Relaxed structures: In2Al3As5

Biaxial strain was applied to In2Al3As5 in the (0001) plane. Positive strain is tensile. Indices refer to the conventional cell of the ordered crystal (R3m). On the cubic axes of the simpler crystal in which Al and In aren't told apart, (0001) is of the type {111}. The atoms and the rest of the lattice relaxed, so that the only stress is the imposed one.

In2Al3As5 (R3m), relaxed in LAK (VASP):
{"group": "R3m", "cell": {"a": 4.185, "c": 51.414}, "sites": [["Al", "3a", 0, 0, 0.2001], ["Al", "3a", 0, 0, 0.5969], ["Al", "3a", 0, 0, 0.8032], ["As", "3a", 0, 0, 0.0496], ["As", "3a", 0, 0, 0.2485], ["As", "3a", 0, 0, 0.4548], ["As", "3a", 0, 0, 0.6449], ["As", "3a", 0, 0, 0.8515], ["In", "3a", 0, 0, 0.4026], ["In", "3a", 0, 0, 0.9979]]}

In2Al3As5 (R3m), +1% biaxial strain in the (0001) plane, relaxed in LDA (Quantum ESPRESSO):
{"group": "R3m", "cell": {"a": 4.136, "c": 49.939}, "sites": [["Al", "3a", 0, 0, 0.1974], ["Al", "3a", 0, 0, 0.403], ["Al", "3a", 0, 0, 0.8001], ["As", "3a", 0, 0, 0.1484], ["As", "3a", 0, 0, 0.3544], ["As", "3a", 0, 0, 0.5454], ["As", "3a", 0, 0, 0.7512], ["As", "3a", 0, 0, 0.9501], ["In", "3a", 0, 0, 0.0021], ["In", "3a", 0, 0, 0.5978]]}

In2Al3As5 (R3m), +1% biaxial strain in the (0001) plane, relaxed in LAK (VASP):
{"group": "R3m", "cell": {"a": 4.227, "c": 51.181}, "sites": [["Al", "3a", 0, 0, 0.1969], ["Al", "3a", 0, 0, 0.4031], ["Al", "3a", 0, 0, 0.7999], ["As", "3a", 0, 0, 0.1483], ["As", "3a", 0, 0, 0.3549], ["As", "3a", 0, 0, 0.5451], ["As", "3a", 0, 0, 0.7513], ["As", "3a", 0, 0, 0.9503], ["In", "3a", 0, 0, 0.0024], ["In", "3a", 0, 0, 0.5977]]}

In2Al3As5 (R3m), +2% biaxial strain in the (0001) plane, relaxed in LDA (Quantum ESPRESSO):
{"group": "R3m", "cell": {"a": 4.177, "c": 49.659}, "sites": [["Al", "3a", 0, 0, 0.1997], ["Al", "3a", 0, 0, 0.5969], ["Al", "3a", 0, 0, 0.8024], ["As", "3a", 0, 0, 0.05], ["As", "3a", 0, 0, 0.249], ["As", "3a", 0, 0, 0.4547], ["As", "3a", 0, 0, 0.6458], ["As", "3a", 0, 0, 0.8517], ["In", "3a", 0, 0, 0.402], ["In", "3a", 0, 0, 0.9977]]}

In2Al3As5 (R3m), +2% biaxial strain in the (0001) plane, relaxed in LAK (VASP):
{"group": "R3m", "cell": {"a": 4.269, "c": 50.99}, "sites": [["Al", "3a", 0, 0, 0.197], ["Al", "3a", 0, 0, 0.4031], ["Al", "3a", 0, 0, 0.7999], ["As", "3a", 0, 0, 0.1482], ["As", "3a", 0, 0, 0.3547], ["As", "3a", 0, 0, 0.5451], ["As", "3a", 0, 0, 0.7512], ["As", "3a", 0, 0, 0.9502], ["In", "3a", 0, 0, 0.0026], ["In", "3a", 0, 0, 0.598]]}

In2Al3As5 (R3m), +3% biaxial strain in the (0001) plane, relaxed in LDA (Quantum ESPRESSO):
{"group": "R3m", "cell": {"a": 4.218, "c": 49.402}, "sites": [["Al", "3a", 0, 0, 0.1977], ["Al", "3a", 0, 0, 0.4032], ["Al", "3a", 0, 0, 0.8004], ["As", "3a", 0, 0, 0.1482], ["As", "3a", 0, 0, 0.354], ["As", "3a", 0, 0, 0.5452], ["As", "3a", 0, 0, 0.7508], ["As", "3a", 0, 0, 0.9498], ["In", "3a", 0, 0, 0.0025], ["In", "3a", 0, 0, 0.5983]]}

In2Al3As5 (R3m), +3% biaxial strain in the (0001) plane, relaxed in LAK (VASP):
{"group": "R3m", "cell": {"a": 4.311, "c": 50.757}, "sites": [["Al", "3a", 0, 0, 0.2], ["Al", "3a", 0, 0, 0.5969], ["Al", "3a", 0, 0, 0.8029], ["As", "3a", 0, 0, 0.0499], ["As", "3a", 0, 0, 0.249], ["As", "3a", 0, 0, 0.455], ["As", "3a", 0, 0, 0.6455], ["As", "3a", 0, 0, 0.8519], ["In", "3a", 0, 0, 0.4017], ["In", "3a", 0, 0, 0.9972]]}

In2Al3As5 (R3m), +3% biaxial strain in the (0001) plane, other dimensions held, relaxed in LDA (Quantum ESPRESSO):
{"group": "R3m", "cell": {"a": 4.218, "c": 50.223}, "sites": [["Al", "3a", 0, 0, 0.1975], ["Al", "3a", 0, 0, 0.403], ["Al", "3a", 0, 0, 0.8002], ["As", "3a", 0, 0, 0.1484], ["As", "3a", 0, 0, 0.3541], ["As", "3a", 0, 0, 0.5455], ["As", "3a", 0, 0, 0.751], ["As", "3a", 0, 0, 0.95], ["In", "3a", 0, 0, 0.0023], ["In", "3a", 0, 0, 0.5981]]}

In2Al3As5 (R3m), +3% biaxial strain in the (0001) plane, other dimensions held, relaxed in LAK (VASP):
{"group": "R3m", "cell": {"a": 4.311, "c": 51.417}, "sites": [["Al", "3a", 0, 0, 0.2001], ["Al", "3a", 0, 0, 0.597], ["Al", "3a", 0, 0, 0.803], ["As", "3a", 0, 0, 0.0498], ["As", "3a", 0, 0, 0.2489], ["As", "3a", 0, 0, 0.4549], ["As", "3a", 0, 0, 0.6453], ["As", "3a", 0, 0, 0.8518], ["In", "3a", 0, 0, 0.4019], ["In", "3a", 0, 0, 0.9973]]}
